Relaxed structures: Sn7Ge9

One point defect at a time was put into Sn7Ge9: Ge vacancy (site 2 of 9); Ge vacancy (site 3 of 9); Sn vacancy (site 7 of 7). The perfect cell has 48 atoms. Its lattice was held, and the atoms relaxed.

A neutral Ge vacancy (site 2 of 9) in Sn7Ge9 (P3m1), 48-atom cell, spin-polarized, relaxed in r2SCAN:
{"group": "P31m", "cell": {"a": 7.413, "c": 28.323}, "sites": [["Ge", "1a", 0, 0, 0.1091], ["Ge", "1a", 0, 0, 0.2604], ["Ge", "1a", 0, 0, 0.5173], ["Ge", "1a", 0, 0, 0.6049], ["Ge", "1a", 0, 0, 0.7895], ["Ge", "2b", "1/3", "2/3", 0.1055], ["Ge", "2b", "1/3", "2/3", 0.2609], ["Ge", "2b", "1/3", "2/3", 0.5185], ["Ge", "2b", "1/3", "2/3", 0.6068], ["Ge", "2b", "1/3", "2/3", 0.7706], ["Ge", "2b", "1/3", "2/3", 0.8575], ["Ge", "3c", 0, 0.3274, 0.9782], ["Ge", "3c", 0, 0.3338, 0.4922], ["Ge", "3c", 0, 0.3344, 0.2349], ["Sn", "1a", 0, 0, 0.0157], ["Sn", "1a", 0, 0, 0.3549], ["Sn", "2b", "1/3", "2/3", 0.0107], ["Sn", "2b", "1/3", "2/3", 0.3552], ["Sn", "3c", 0, 0.286, 0.8831], ["Sn", "3c", 0, 0.3179, 0.7408], ["Sn", "3c", 0, 0.3305, 0.6394], ["Sn", "3c", 0, 0.3332, 0.398], ["Sn", "3c", 0, 0.3359, 0.1399]]}

A neutral Ge vacancy (site 2 of 9) in Sn7Ge9 (P3m1), 48-atom cell, spin-polarized, relaxed in PBEsol:
{"group": "P31m", "cell": {"a": 7.397, "c": 28.246}, "sites": [["Ge", "1a", 0, 0, 0.1087], ["Ge", "1a", 0, 0, 0.26], ["Ge", "1a", 0, 0, 0.517], ["Ge", "1a", 0, 0, 0.6049], ["Ge", "1a", 0, 0, 0.798], ["Ge", "2b", "1/3", "2/3", 0.1046], ["Ge", "2b", "1/3", "2/3", 0.2604], ["Ge", "2b", "1/3", "2/3", 0.5191], ["Ge", "2b", "1/3", "2/3", 0.6079], ["Ge", "2b", "1/3", "2/3", 0.7703], ["Ge", "2b", "1/3", "2/3", 0.8573], ["Ge", "3c", 0, 0.3265, 0.9769], ["Ge", "3c", 0, 0.3342, 0.4927], ["Ge", "3c", 0, 0.3343, 0.2346], ["Sn", "1a", 0, 0, 0.0152], ["Sn", "1a", 0, 0, 0.3549], ["Sn", "2b", "1/3", "2/3", 0.0095], ["Sn", "2b", "1/3", "2/3", 0.355], ["Sn", "3c", 0, 0.2852, 0.8816], ["Sn", "3c", 0, 0.31, 0.7418], ["Sn", "3c", 0, 0.3292, 0.6403], ["Sn", "3c", 0, 0.3335, 0.3982], ["Sn", "3c", 0, 0.3365, 0.1394]]}

A neutral Ge vacancy (site 3 of 9) in Sn7Ge9 (P3m1), 48-atom cell, spin-polarized, relaxed in r2SCAN:
{"group": "P31m", "cell": {"a": 7.413, "c": 28.323}, "sites": [["Ge", "1a", 0, 0, 0.1087], ["Ge", "1a", 0, 0, 0.2616], ["Ge", "1a", 0, 0, 0.5173], ["Ge", "1a", 0, 0, 0.6045], ["Ge", "1a", 0, 0, 0.8356], ["Ge", "2b", "1/3", "2/3", 0.1072], ["Ge", "2b", "1/3", "2/3", 0.2615], ["Ge", "2b", "1/3", "2/3", 0.5199], ["Ge", "2b", "1/3", "2/3", 0.6085], ["Ge", "2b", "1/3", "2/3", 0.7685], ["Ge", "2b", "1/3", "2/3", 0.8554], ["Ge", "3c", 0, 0.3302, 0.9798], ["Ge", "3c", 0, 0.3335, 0.2358], ["Ge", "3c", 0, 0.3344, 0.4932], ["Sn", "1a", 0, 0, 0.0149], ["Sn", "1a", 0, 0, 0.3562], ["Sn", "2b", "1/3", "2/3", 0.0126], ["Sn", "2b", "1/3", "2/3", 0.3558], ["Sn", "3c", 0, 0.2848, 0.743], ["Sn", "3c", 0, 0.3177, 0.8852], ["Sn", "3c", 0, 0.3282, 0.641], ["Sn", "3c", 0, 0.3341, 0.3989], ["Sn", "3c", 0, 0.3344, 0.1408]]}

A neutral Ge vacancy (site 3 of 9) in Sn7Ge9 (P3m1), 48-atom cell, spin-polarized, relaxed in PBEsol:
{"group": "P31m", "cell": {"a": 7.397, "c": 28.246}, "sites": [["Ge", "1a", 0, 0, 0.1091], ["Ge", "1a", 0, 0, 0.2616], ["Ge", "1a", 0, 0, 0.5177], ["Ge", "1a", 0, 0, 0.6053], ["Ge", "1a", 0, 0, 0.827], ["Ge", "2b", "1/3", "2/3", 0.1065], ["Ge", "2b", "1/3", "2/3", 0.2615], ["Ge", "2b", "1/3", "2/3", 0.5208], ["Ge", "2b", "1/3", "2/3", 0.6097], ["Ge", "2b", "1/3", "2/3", 0.7684], ["Ge", "2b", "1/3", "2/3", 0.8554], ["Ge", "3c", 0, 0.3286, 0.9789], ["Ge", "3c", 0, 0.3338, 0.2359], ["Ge", "3c", 0, 0.3347, 0.4941], ["Sn", "1a", 0, 0, 0.0153], ["Sn", "1a", 0, 0, 0.3564], ["Sn", "2b", "1/3", "2/3", 0.0116], ["Sn", "2b", "1/3", "2/3", 0.356], ["Sn", "3c", 0, 0.284, 0.7442], ["Sn", "3c", 0, 0.3102, 0.884], ["Sn", "3c", 0, 0.3276, 0.6422], ["Sn", "3c", 0, 0.3341, 0.3995], ["Sn", "3c", 0, 0.3353, 0.1407]]}

A neutral Sn vacancy (site 7 of 7) in Sn7Ge9 (P3m1), 48-atom cell, relaxed in r2SCAN:
{"group": "P31m", "cell": {"a": 7.413, "c": 28.323}, "sites": [["Ge", "1a", 0, 0, 0.026], ["Ge", "1a", 0, 0, 0.2637], ["Ge", "1a", 0, 0, 0.5177], ["Ge", "1a", 0, 0, 0.6061], ["Ge", "1a", 0, 0, 0.7723], ["Ge", "1a", 0, 0, 0.8593], ["Ge", "2b", "1/3", "2/3", 0.1126], ["Ge", "2b", "1/3", "2/3", 0.2585], ["Ge", "2b", "1/3", "2/3", 0.5182], ["Ge", "2b", "1/3", "2/3", 0.6063], ["Ge", "2b", "1/3", "2/3", 0.774], ["Ge", "2b", "1/3", "2/3", 0.8616], ["Ge", "3c", 0, 0.3106, 0.9893], ["Ge", "3c", 0, 0.327, 0.234], ["Ge", "3c", 0, 0.3344, 0.4922], ["Sn", "1a", 0, 0, 0.3574], ["Sn", "2b", "1/3", "2/3", 0.0183], ["Sn", "2b", "1/3", "2/3", 0.3533], ["Sn", "3c", 0, 0.2836, 0.1384], ["Sn", "3c", 0, 0.3298, 0.8949], ["Sn", "3c", 0, 0.3334, 0.6389], ["Sn", "3c", 0, 0.3345, 0.7399], ["Sn", "3c", 0, 0.3373, 0.3979]]}

A neutral Sn vacancy (site 7 of 7) in Sn7Ge9 (P3m1), 48-atom cell, relaxed in PBEsol:
{"group": "P31m", "cell": {"a": 7.397, "c": 28.246}, "sites": [["Ge", "1a", 0, 0, 0.0314], ["Ge", "1a", 0, 0, 0.2632], ["Ge", "1a", 0, 0, 0.5171], ["Ge", "1a", 0, 0, 0.606], ["Ge", "1a", 0, 0, 0.7725], ["Ge", "1a", 0, 0, 0.8598], ["Ge", "2b", "1/3", "2/3", 0.1135], ["Ge", "2b", "1/3", "2/3", 0.2564], ["Ge", "2b", "1/3", "2/3", 0.5177], ["Ge", "2b", "1/3", "2/3", 0.6063], ["Ge", "2b", "1/3", "2/3", 0.7749], ["Ge", "2b", "1/3", "2/3", 0.8629], ["Ge", "3c", 0, 0.3071, 0.9908], ["Ge", "3c", 0, 0.3256, 0.2324], ["Ge", "3c", 0, 0.3347, 0.4918], ["Sn", "1a", 0, 0, 0.3572], ["Sn", "2b", "1/3", "2/3", 0.019], ["Sn", "2b", "1/3", "2/3", 0.3515], ["Sn", "3c", 0, 0.2762, 0.1365], ["Sn", "3c", 0, 0.329, 0.8962], ["Sn", "3c", 0, 0.3334, 0.6391], ["Sn", "3c", 0, 0.335, 0.7403], ["Sn", "3c", 0, 0.3391, 0.3972]]}
